Hg4Zn4Se7Te (P3m1)

This crystal was derived from Cd4Zn4Se7Te (P3m1; itself made from CdSe by substitution) by replacing Cd by Hg.

How was it computed?
Structure relaxed by r2SCAN in the program VASP. Also run on that structure: the hybrid r2SCAN0 (VASP). Relaxed separately: PBEsol (VASP) and the machine-learned potential PET-OMat-S.

Computing times, on virtual CPUs of a shared AMD EPYC server
Method | k-points | One run
r2SCAN (VASP) | 7×7×1 | not given
r2SCAN (GPAW) | 7×7×1 | 5.7 min on 8 CPUs
PBEsol (VASP) | 7×7×1 | not given
rSCAN (VASP) | 7×7×1 | not given
r2SCAN0 (VASP) | 4×4×1 | not given
PET-OMat-S | n/a | under 1 s on 1 CPU
One run is the wall time to compute the 16-atom cell from scratch, at fixed geometry with those k-points, plus any analysis of its bands, orbitals and charges, which differs between methods.

Spin-orbit coupling is left out of the properties listed below, though the crystal holds Hg and Te. r2SCAN0 is a global hybrid on r2SCAN. r2SCAN0 typically makes a semiconductor's gap 0.7 eV too wide.

Where are the atoms?
The crystal is trigonal, P3m1 (No. 156), with a = 4.199 Å, c = 28.039 Å. Its sites are Zn 1b (1/3, 2/3, 0.1106), 1b (1/3, 2/3, 0.6363), 1b (1/3, 2/3, 0.8826), 1a (0, 0, 0.9969); Se 1b (1/3, 2/3, 0.1979), 1a (0, 0, 0.0845), 1a (0, 0, 0.3303), 1b (1/3, 2/3, 0.7235), 1a (0, 0, 0.6106), 1b (1/3, 2/3, 0.9702), 1a (0, 0, 0.8565); Hg 1a (0, 0, 0.2359), 1b (1/3, 2/3, 0.3686), 1a (0, 0, 0.5168), 1a (0, 0, 0.7621); Te 1b (1/3, 2/3, 0.4685). Zn has 4 Se at 2.45 to 2.54 Å.

What is known of its stability?
At 0 K, PET-OMat-S finds a vibration that is very soft or unstable.

What does the calculation predict?
Method | Band gap (eV) | Formation energy (eV/atom) | Volume per atom (Å³) | Bulk modulus (GPa)
r2SCAN | 0.00 | −0.481 | 26.76 | n/a
r2SCAN0 | 0.63 | n/a | n/a | n/a
PBEsol | 0.00 | −0.373 | 26.25 | n/a
PET-OMat-S | n/a | −0.400 | 27.79 | 45

It has no band gap in r2SCAN.